Relaxed structures: InSb

The outermost plane of Sb on both faces of a (100) film of InSb was replaced by N, P or As. The film has 8 atoms in its cell. They relaxed, at the in-plane lattice that an earlier step gave it.

A (100) film of InSb, about 12 Å thick, relaxed in rVV10:
8
Lattice="5.8048 0 0 0 3.1705 0 0 0 21.7202" pbc="T T F"
Sb 2.902 1.981 5.746
In 0 1.982 6.708
In 2.902 0.397 8.58
Sb 0 0.396 9.534
Sb 2.902 1.981 12.186
In 0 1.982 13.14
In 2.902 0.396 15.012
Sb 0 0.396 15.975

A (100) film of InSb, about 12 Å thick, with N for the outermost Sb, relaxed in rVV10:
8
Lattice="5.8048 0 0 0 3.1705 0 0 0 22.5214" pbc="T T F"
In 0 2.378 7.196
N 2.902 2.378 7.434
In 2.902 0.793 8.746
Sb 0 2.378 10.882
Sb 2.902 0.793 11.639
In 0 2.378 13.776
N 0 0.793 15.087
In 2.902 0.793 15.325

A (100) film of InSb, about 12 Å thick, with P for the outermost Sb, relaxed in rVV10:
8
Lattice="5.8048 0 0 0 3.1705 0 0 0 22.5214" pbc="T T F"
P 2.902 1.982 6.708
In 0 1.982 7.088
In 2.902 0.396 8.977
Sb 0 0.396 9.972
Sb 2.902 1.982 12.549
In 0 1.982 13.544
In 2.902 0.396 15.434
P 0 0.396 15.814

A (100) film of InSb, about 12 Å thick, with As for the outermost Sb, relaxed in rVV10:
8
Lattice="5.8048 0 0 0 3.1705 0 0 0 22.5214" pbc="T T F"
As 2.902 1.982 6.458
In 0 1.981 7.057
In 2.902 0.396 8.978
Sb 0 0.397 9.942
Sb 2.902 1.982 12.579
In 0 1.981 13.543
In 2.902 0.396 15.464
As 0 0.396 16.064
